Relaxed structures: TaMoN2

Films of TaMoN2 with (11-20) faces were cut to different thicknesses. Each has the bulk's composition, and bare surfaces. The in-plane lattice was held at the bulk's, and all atoms relaxed.

TaMoN2 (P-6m2), relaxed in r2SCAN:
{"group": "P-6m2", "cell": {"a": 2.88, "c": 11.537}, "sites": [["Mo", "2g", 0, 0, 0.1215], ["N", "1e", "2/3", "1/3", 0], ["N", "1f", "2/3", "1/3", 0.5], ["N", "2h", "1/3", "2/3", 0.2474], ["Ta", "2g", 0, 0, 0.3718]]}

TaMoN2 (P-6m2), relaxed in PBEsol:
{"group": "P-6m2", "cell": {"a": 2.864, "c": 11.476}, "sites": [["Mo", "2g", 0, 0, 0.1215], ["N", "1e", "2/3", "1/3", 0], ["N", "1f", "2/3", "1/3", 0.5], ["N", "2h", "1/3", "2/3", 0.2463], ["Ta", "2g", 0, 0, 0.3719]]}

TaMoN2 (P-6m2), relaxed in r2SCAN+SOC:
{"group": "P-6m2", "cell": {"a": 2.88, "c": 11.534}, "sites": [["Mo", "2g", 0, 0, 0.1216], ["N", "1e", "2/3", "1/3", 0], ["N", "1f", "2/3", "1/3", 0.5], ["N", "2h", "1/3", "2/3", 0.2474], ["Ta", "2g", 0, 0, 0.3719]]}

The (11-20) surface of TaMoN2 (P-6m2), 4.3 Å film, relaxed in r2SCAN:
24
Lattice="11.536 0 0 0 4.9889 0 0 0 15.8644" pbc="T T F"
N 5.768 4.072 6.524
N 2.883 0.982 6.556
N 8.653 0.982 6.556
Ta 4.282 2.565 6.63
Ta 7.254 2.565 6.63
N 0 3.993 6.625
Mo 1.368 2.395 6.704
Mo 10.168 2.395 6.704
Ta 4.312 0.061 7.932
Ta 7.224 0.061 7.932
N 0 1.503 7.932
N 5.768 1.679 7.932
N 2.921 3.408 7.932
N 8.615 3.408 7.932
Mo 1.431 4.927 7.932
Mo 10.105 4.927 7.932
Mo 1.368 2.395 9.16
Mo 10.168 2.395 9.16
Ta 4.282 2.565 9.234
Ta 7.254 2.565 9.234
N 0 3.993 9.239
N 2.883 0.982 9.309
N 8.653 0.982 9.309
N 5.768 4.072 9.341

The (11-20) surface of TaMoN2 (P-6m2), 4.3 Å film, relaxed in PBEsol:
24
Lattice="11.4756 0 0 0 4.9611 0 0 0 15.8644" pbc="T T F"
N 2.846 0.968 6.58
N 8.63 0.968 6.58
Ta 4.265 2.513 6.607
Ta 7.211 2.513 6.607
N 0 3.988 6.623
N 5.738 4.031 6.553
Mo 1.381 2.431 6.706
Mo 10.095 2.431 6.706
Ta 4.296 0.022 7.932
Ta 7.18 0.022 7.932
N 0 1.529 7.932
N 5.738 1.67 7.932
N 2.902 3.366 7.932
N 8.574 3.366 7.932
Mo 1.425 4.936 7.932
Mo 10.05 4.936 7.932
Mo 1.381 2.431 9.158
Mo 10.095 2.431 9.158
N 0 3.988 9.242
N 2.846 0.968 9.284
N 8.63 0.968 9.284
Ta 4.265 2.513 9.257
Ta 7.211 2.513 9.257
N 5.738 4.031 9.312

The (11-20) surface of TaMoN2 (P-6m2), 4.3 Å film, relaxed in r2SCAN+SOC:
24
Lattice="11.5341 0 0 0 4.9885 0 0 0 15.8644" pbc="T T F"
N 5.767 4.068 6.525
N 2.885 0.981 6.557
N 8.649 0.981 6.557
Ta 4.282 2.561 6.628
Ta 7.252 2.561 6.628
N 0 3.995 6.625
Mo 1.369 2.399 6.705
Mo 10.165 2.399 6.705
Ta 4.313 0.058 7.932
Ta 7.221 0.058 7.932
N 0 1.506 7.932
N 5.767 1.678 7.932
N 2.922 3.406 7.932
N 8.612 3.406 7.932
Mo 1.432 4.931 7.932
Mo 10.102 4.931 7.932
Mo 1.369 2.399 9.16
Mo 10.165 2.399 9.16
Ta 4.282 2.561 9.237
Ta 7.252 2.561 9.237
N 0 3.995 9.24
N 2.885 0.981 9.307
N 8.649 0.981 9.307
N 5.767 4.068 9.34

The (11-20) surface of TaMoN2 (P-6m2), 5.7 Å film, relaxed in r2SCAN:
32
Lattice="11.536 0 0 0 4.9889 0 0 0 17.2966" pbc="T T F"
N 2.848 0.953 6.638
N 8.688 0.953 6.638
Ta 4.277 2.525 6.635
Ta 7.259 2.525 6.635
N 5.768 4.05 6.593
N 0 4.009 6.663
Mo 1.393 2.46 6.83
Mo 10.143 2.46 6.83
N 5.768 1.676 7.814
N 2.947 3.401 7.832
N 8.589 3.401 7.832
Ta 4.317 0.041 7.856
Ta 7.219 0.041 7.856
N 0 1.515 7.915
Mo 1.428 4.95 7.872
Mo 10.108 4.95 7.872
Mo 1.428 2.455 9.425
Ta 4.317 2.536 9.441
Ta 7.219 2.536 9.441
Mo 10.108 2.455 9.425
N 0 4.009 9.381
N 2.947 0.907 9.464
N 8.589 0.907 9.464
N 5.768 4.17 9.483
Mo 1.393 4.955 10.467
Mo 10.143 4.955 10.467
N 0 1.515 10.634
Ta 4.277 0.03 10.661
Ta 7.259 0.03 10.661
N 5.768 1.556 10.703
N 2.848 3.448 10.658
N 8.688 3.448 10.658

The (11-20) surface of TaMoN2 (P-6m2), 5.7 Å film, relaxed in PBEsol:
32
Lattice="11.4756 0 0 0 4.9611 0 0 0 17.2966" pbc="T T F"
N 2.825 0.951 6.646
N 8.65 0.951 6.646
Ta 4.259 2.508 6.63
Ta 7.216 2.508 6.63
N 5.738 4.026 6.606
N 0 3.983 6.668
Mo 1.391 2.452 6.825
Mo 10.084 2.452 6.825
N 5.738 1.68 7.843
Ta 4.292 0.035 7.853
Ta 7.184 0.035 7.853
N 0 1.52 7.932
N 2.92 3.366 7.855
N 8.556 3.366 7.855
Mo 1.417 4.928 7.872
Mo 10.059 4.928 7.872
N 2.92 0.886 9.442
N 8.556 0.886 9.442
Mo 1.417 2.447 9.424
Mo 10.059 2.447 9.424
Ta 4.292 2.516 9.443
Ta 7.184 2.516 9.443
N 0 4 9.365
N 5.738 4.16 9.454
Mo 1.391 4.933 10.472
Mo 10.084 4.933 10.472
N 0 1.503 10.629
Ta 4.259 0.027 10.667
Ta 7.216 0.027 10.667
N 5.738 1.546 10.69
N 2.825 3.431 10.651
N 8.65 3.431 10.651

The (11-20) surface of TaMoN2 (P-6m2), 5.7 Å film, relaxed in r2SCAN+SOC:
32
Lattice="11.5341 0 0 0 4.9885 0 0 0 17.2966" pbc="T T F"
N 2.851 0.953 6.637
N 8.683 0.953 6.637
Ta 4.28 2.522 6.631
Ta 7.254 2.522 6.631
N 5.767 4.049 6.594
N 0 4.01 6.662
Mo 1.395 2.462 6.83
Mo 10.139 2.462 6.83
N 5.767 1.676 7.817
N 2.95 3.399 7.832
N 8.584 3.399 7.832
Ta 4.317 0.04 7.855
Ta 7.217 0.04 7.855
N 0 1.518 7.915
Mo 1.429 4.951 7.871
Mo 10.106 4.951 7.871
Mo 1.429 2.457 9.426
Ta 4.317 2.534 9.442
Ta 7.217 2.534 9.442
Mo 10.106 2.457 9.426
N 0 4.012 9.382
N 2.95 0.905 9.464
N 8.584 0.905 9.464
N 5.767 4.17 9.48
Mo 1.395 4.957 10.467
Mo 10.139 4.957 10.467
N 0 1.516 10.634
Ta 4.28 0.027 10.665
Ta 7.254 0.027 10.665
N 5.767 1.555 10.702
N 2.851 3.447 10.66
N 8.683 3.447 10.66

The (11-20) surface of TaMoN2 (P-6m2), 7.2 Å film, relaxed in r2SCAN:
40
Lattice="11.536 0 0 0 4.9889 0 0 0 18.7288" pbc="T T F"
N 2.863 0.958 6.599
N 8.673 0.958 6.599
Ta 4.281 2.496 6.58
Ta 7.255 2.496 6.58
N 0 4.014 6.612
N 5.768 4.039 6.562
Mo 1.4 2.504 6.737
Mo 10.136 2.504 6.737
Ta 4.313 0.004 7.828
Ta 7.223 0.004 7.828
N 5.768 1.67 7.834
Mo 1.428 0.005 7.874
Mo 10.108 0.005 7.874
N 0 1.595 7.937
N 2.912 3.358 7.88
N 8.624 3.358 7.88
N 2.9 0.813 9.364
N 8.636 0.813 9.364
Mo 1.398 2.453 9.364
Ta 4.304 2.508 9.364
Ta 7.232 2.508 9.364
Mo 10.138 2.453 9.364
N 0 4.127 9.364
N 5.768 4.21 9.364
N 0 1.595 10.791
N 2.912 3.358 10.849
N 8.624 3.358 10.849
Mo 1.428 0.005 10.854
Ta 4.313 0.004 10.901
Ta 7.223 0.004 10.901
Mo 10.108 0.005 10.854
N 5.768 1.67 10.895
Mo 1.4 2.504 11.992
Mo 10.136 2.504 11.992
N 2.863 0.958 12.13
N 8.673 0.958 12.13
Ta 4.281 2.496 12.149
Ta 7.255 2.496 12.149
N 0 4.014 12.117
N 5.768 4.039 12.167

The (11-20) surface of TaMoN2 (P-6m2), 7.2 Å film, relaxed in PBEsol:
40
Lattice="11.4756 0 0 0 4.9611 0 0 0 18.7288" pbc="T T F"
N 2.828 0.954 6.62
N 8.647 0.954 6.62
Ta 4.26 2.485 6.58
Ta 7.215 2.485 6.58
N 0 3.993 6.632
N 5.738 4.014 6.578
Mo 1.394 2.487 6.737
Mo 10.082 2.487 6.737
Ta 4.287 0.004 7.838
Ta 7.189 0.004 7.838
Mo 1.417 0.003 7.887
Mo 10.059 0.003 7.887
N 0 1.595 7.947
N 5.738 1.67 7.857
N 2.883 3.33 7.895
N 8.592 3.33 7.895
N 2.863 0.81 9.364
N 8.613 0.81 9.364
Mo 1.396 2.447 9.364
Mo 10.08 2.447 9.364
Ta 4.284 2.492 9.364
Ta 7.192 2.492 9.364
N 0 4.104 9.364
N 5.738 4.181 9.364
Mo 1.417 0.003 10.842
Mo 10.059 0.003 10.842
N 0 1.595 10.781
N 2.883 3.33 10.833
N 8.592 3.33 10.833
Ta 4.287 0.004 10.89
Ta 7.189 0.004 10.89
N 5.738 1.67 10.872
Mo 1.394 2.487 11.991
Mo 10.082 2.487 11.991
N 2.828 0.954 12.109
N 8.647 0.954 12.109
Ta 4.26 2.485 12.149
Ta 7.215 2.485 12.149
N 0 3.993 12.097
N 5.738 4.014 12.151

The (11-20) surface of TaMoN2 (P-6m2), 7.2 Å film, relaxed in r2SCAN+SOC:
40
Lattice="11.5341 0 0 0 4.9885 0 0 0 18.7288" pbc="T T F"
N 2.867 0.959 6.597
N 8.668 0.959 6.597
Ta 4.287 2.498 6.577
Ta 7.248 2.498 6.577
N 0 4.014 6.62
N 5.767 4.04 6.565
Mo 1.4 2.495 6.737
Mo 10.134 2.495 6.737
Ta 4.312 0.004 7.83
Ta 7.222 0.004 7.83
N 5.767 1.672 7.84
Mo 1.427 0.01 7.872
Mo 10.107 0.01 7.872
N 0 1.595 7.942
N 2.912 3.358 7.875
N 8.622 3.358 7.875
N 2.904 0.814 9.364
N 8.63 0.814 9.364
Mo 1.397 2.444 9.364
Mo 10.137 2.444 9.364
Ta 4.305 2.511 9.364
Ta 7.229 2.511 9.364
N 0 4.126 9.364
N 5.767 4.212 9.364
N 0 1.595 10.787
Mo 1.427 0.01 10.857
Ta 4.312 0.004 10.898
Ta 7.222 0.004 10.898
Mo 10.107 0.01 10.857
N 5.767 1.672 10.889
N 2.912 3.358 10.854
N 8.622 3.358 10.854
Mo 1.4 2.495 11.992
Mo 10.134 2.495 11.992
N 2.867 0.959 12.132
N 8.668 0.959 12.132
N 0 4.014 12.109
Ta 4.287 2.498 12.152
Ta 7.248 2.498 12.152
N 5.767 4.04 12.163
